Crystal record: TaW3Mo4 (Immm)

The starting structure is a calculated one from the Alexandria database (agm003558031).

The geometry is from r2SCAN (our DFT code, 500 eV cutoff) under symmetry constraints. Single-point runs followed with the hybrid HSE06 (our DFT code). Values from PBEsol (our DFT code) and the machine-learned potential PET-MAD-S 1.6 follow a separate relaxation.

Computing times, on virtual CPUs of a shared AMD EPYC server
Method | k-points | One run
r2SCAN (our DFT code) | 11×11×11 | 2.5 min on 1 CPU
r2SCAN (VASP) | 11×11×11 | not given
PBEsol (our DFT code) | 11×11×11 | 92 s on 1 CPU
r2SCAN+SOC (our DFT code) | 11×11×11 | 94 s on 6 CPUs
HSE06 (our DFT code) | 10×10×10 | 77 s on 16 CPUs
HISS (our DFT code) | 10×10×10 | 1.9 min on 16 CPUs
PET-MAD-S 1.6 | n/a | under 1 s on 1 CPU
One run is the wall time to compute the 8-atom cell from scratch, at fixed geometry with those k-points, plus any analysis of its bands, orbitals and charges, which differs between methods.

HSE06 tends to make a metal's bands too wide and its moments too large, so a GGA is often nearer to measurement. The density of states is a broadened average over interpolated bands, and can be 20% or more from the value at the Fermi level itself.

The crystal is orthorhombic (Immm). Its primitive cell in fractional coordinates:
a, b, c = 3.176, 4.498, 9.377 Å; α, β, γ = 103.88°, 99.75°, 90°
Mo 0.3726 0.8726 0.7452
Mo 0.6274 0.1274 0.2548
Mo 0.1254 0.6254 0.2508
Mo 0.8746 0.3746 0.7492
Ta 0 0 0
W 0.5 0.5 0
W 0.7504 0.7504 0.5008
W 0.2496 0.2496 0.4992

Property | r2SCAN | HSE06 | PBEsol | PET-MAD-S 1.6
Formation energy (eV/atom) | −0.057 | n/a | −0.056 | −0.044
Volume per atom (Å³) | 16.01 | n/a | 15.73 | 16.06
Bulk modulus (GPa) | n/a | n/a | 287 | 200
Density of states at E_F (states/eV per atom) | 0.45 | 0.34 | 0.50 | n/a
Shear modulus (GPa) | n/a | n/a | 132 | 100
Debye temperature from elasticity (K) | n/a | n/a | 398 | 347
Highest phonon at Γ (cm⁻¹) | n/a | n/a | 251 | 217

It has no band gap in r2SCAN, and the states at the Fermi level are mainly Mo d and W d. It has none in HSE06 or HISS either.

At 0 K, PBEsol finds no imaginary vibration at the zone centre.